Relaxed structures: YCu3P2

One point defect at a time was put into YCu3P2: P vacancy (5-fold site); Y vacancy; Cu interstitial. The perfect cell has 24 atoms. Its lattice was held, and the atoms relaxed.

YCu3P2 (P-1), relaxed in PBEsol:
{"group": "P-1", "cell": {"a": 3.81, "b": 7.08, "c": 7.423, "alpha": 115.7, "beta": 104.87, "gamma": 90.0}, "sites": [["Cu", "2i", 0.0505, 0.3884, 0.1008], ["Cu", "2i", 0.3135, 0.5623, 0.6272], ["Cu", "2i", 0.4016, 0.3249, 0.803], ["P", "2i", 0.2004, 0.7095, 0.401], ["P", "2i", 0.4849, 0.8207, 0.9699], ["Y", "2i", 0.146, 0.0573, 0.2921]]}

YCu3P2 (P-1), relaxed in r2SCAN (doubtful: this method may have relaxed the cell to another structure than the given one):
{"group": "P-1", "cell": {"a": 3.934, "b": 7.397, "c": 7.647, "alpha": 118.26, "beta": 104.9, "gamma": 90.0}, "sites": [["Cu", "2i", 0.0757, 0.7679, 0.1517], ["Cu", "2i", 0.3113, 0.0368, 0.6225], ["Cu", "2i", 0.3965, 0.4327, 0.7929], ["P", "2i", 0.2096, 0.691, 0.4191], ["P", "2i", 0.4945, 0.2113, 0.9886], ["Y", "2i", 0.1398, 0.2565, 0.2795]]}

A neutral P vacancy (5-fold site) in YCu3P2 (P-1), 24-atom cell, relaxed in PBEsol:
23
Lattice="-7.1746 -1.9051 -0.0378 0 7.6202 0 -3.9647 1.9051 -6.3484" pbc="T T T"
Y -9.242 3.796 -6.002
Y -9.254 7.631 -5.997
P -4.261 3.808 -5.436
P -4.33 7.621 -5.208
P -7.761 1.918 -4.481
P -7.776 5.704 -4.491
Cu -6.34 3.809 -4.308
Cu -6.414 7.619 -4.228
Cu -4.469 1.948 -3.919
Cu -4.495 5.668 -3.943
Cu -2.724 3.801 -3.6
Cu -2.717 7.636 -3.536
Cu -8.388 0.012 -2.771
Cu -8.438 3.802 -2.847
Cu -6.6 1.846 -2.442
Cu -6.618 5.769 -2.446
Cu -4.849 0.007 -2.07
Cu -4.694 3.801 -2.056
P -3.346 1.879 -1.874
P -3.416 5.75 -1.891
P -6.822 3.803 -1.191
Y -1.947 3.835 -0.372
Y -1.96 -0.022 -0.349

A neutral P vacancy (5-fold site) in YCu3P2 (P-1), 24-atom cell, relaxed in r2SCAN (doubtful: this method may have relaxed the cell to another structure than the given one):
23
Lattice="-7.4649 -1.9668 0.2109 0 7.8671 0 -3.9055 1.9668 -6.2736" pbc="T T T"
Y -9.37 3.947 -5.87
Y -9.406 7.841 -5.876
P -4.417 3.936 -5.152
P -4.621 7.872 -4.876
P -7.991 1.99 -4.356
P -8.047 5.888 -4.343
Cu -6.545 3.933 -3.991
Cu -6.75 7.863 -3.934
Cu -4.324 2.009 -3.801
Cu -4.335 5.858 -3.817
Cu -2.605 3.929 -3.657
Cu -2.668 7.889 -3.538
Cu -8.732 3.954 -2.486
Cu -8.674 -0.002 -2.385
Cu -6.859 1.871 -2.302
Cu -6.875 5.971 -2.314
Cu -4.945 -0.017 -2.072
Cu -4.604 3.93 -2.068
P -3.332 1.935 -1.725
P -3.392 5.944 -1.725
P -6.764 3.919 -1.241
Y -2.046 3.982 -0.152
Y -2.097 -0.036 -0.121

A neutral Y vacancy in YCu3P2 (P-1), 24-atom cell, relaxed in PBEsol:
23
Lattice="-7.1746 -1.9051 -0.0378 0 7.6202 0 -3.9647 1.9051 -6.3484" pbc="T T T"
Y -9.218 3.814 -5.944
P -4.281 7.632 -5.251
P -4.285 3.804 -5.245
P -7.732 1.864 -4.513
P -7.756 5.75 -4.496
Cu -6.414 3.818 -4.347
Cu -6.386 7.608 -4.341
Cu -4.51 1.909 -3.939
Cu -4.54 5.714 -3.942
Cu -2.697 3.817 -3.585
Cu -2.707 7.612 -3.571
Cu -8.428 -0.001 -2.834
Cu -8.407 3.808 -2.836
Cu -6.665 1.905 -2.443
Cu -6.612 5.714 -2.423
Cu -4.745 -0.012 -2.013
Cu -4.731 3.824 -2.012
P -3.404 1.903 -1.898
P -3.376 5.719 -1.926
P -6.851 -0.017 -1.112
P -6.84 3.826 -1.113
Y -1.924 -0.012 -0.417
Y -1.934 3.823 -0.415

A neutral Y vacancy in YCu3P2 (P-1), 24-atom cell, relaxed in r2SCAN (doubtful: this method may have relaxed the cell to another structure than the given one):
23
Lattice="-7.4649 -1.9668 0.2109 0 7.8671 0 -3.9055 1.9668 -6.2736" pbc="T T T"
Y -9.393 3.942 -5.81
P -4.368 3.959 -5.059
P -4.515 7.857 -5.017
P -7.859 1.986 -4.395
P -8.022 5.905 -4.258
Cu -6.556 3.969 -4.007
Cu -6.7 7.833 -4.024
Cu -4.081 1.987 -3.916
Cu -4.653 5.899 -3.767
Cu -2.528 4.087 -3.623
Cu -2.714 7.706 -3.591
Cu -8.839 -0.105 -2.52
Cu -8.623 4.052 -2.509
Cu -7.232 1.945 -2.207
Cu -6.784 5.911 -2.199
Cu -4.703 3.965 -2.029
Cu -4.823 -0.067 -1.944
P -3.302 5.908 -1.853
P -3.503 1.931 -1.699
P -7.026 -0.003 -0.999
P -6.864 3.927 -1.035
Y -2.022 3.951 -0.293
Y -1.942 -0.008 -0.244

A neutral Cu interstitial in YCu3P2 (P-1), 24-atom cell, relaxed in PBEsol:
25
Lattice="-7.1746 -1.9051 -0.0378 0 7.6202 0 -3.9647 1.9051 -6.3484" pbc="T T T"
Y -9.329 3.663 -5.892
Y -9.398 7.79 -5.885
P -4.279 7.66 -5.12
P -4.419 3.825 -4.971
P -7.776 5.813 -4.739
P -7.823 1.865 -4.483
Cu -6.714 3.841 -4.55
Cu -6.389 7.626 -4.242
Cu -4.342 1.811 -3.773
Cu -4.334 5.866 -3.783
Cu -2.541 7.606 -3.53
Cu -2.721 3.843 -3.3
Cu -8.439 0.045 -2.801
Cu -5.143 3.853 -2.812
Cu -8.384 3.769 -2.704
Cu -6.775 5.725 -2.566
Cu -6.626 1.878 -2.511
Cu -4.606 0.022 -2
P -3.292 1.933 -1.709
P -3.278 5.738 -1.72
P -6.76 -0.025 -1.242
P -6.654 3.823 -1.166
Cu -4.204 3.854 -0.738
Y -1.802 0.023 -0.313
Y -1.576 3.82 -0.298

A neutral Cu interstitial in YCu3P2 (P-1), 24-atom cell, relaxed in r2SCAN (doubtful: this method may have relaxed the cell to another structure than the given one):
25
Lattice="-7.4649 -1.9668 0.2109 0 7.8671 0 -3.9055 1.9668 -6.2736" pbc="T T T"
Y -9.415 3.79 -5.83
Y -9.553 8 -5.792
P -4.565 3.936 -4.807
P -4.569 7.91 -4.707
P -7.963 5.945 -4.497
P -8.009 1.918 -4.395
Cu -6.938 3.937 -4.185
Cu -6.723 7.849 -3.862
Cu -3.993 5.946 -3.756
Cu -4.096 1.986 -3.693
Cu -2.464 7.909 -3.629
Cu -2.559 3.931 -3.476
Cu -5.173 4.058 -2.629
Cu -8.818 3.934 -2.381
Cu -8.782 0.031 -2.34
Cu -7.067 2.031 -2.32
Cu -7.266 5.87 -2.231
Cu -4.58 0.024 -2.087
P -3.367 5.878 -1.554
P -3.317 2.017 -1.536
P -6.752 0.018 -1.254
P -6.823 3.933 -1.079
Cu -4.197 3.962 -0.555
Y -1.544 3.981 -0.165
Y -1.996 -0.027 -0.067
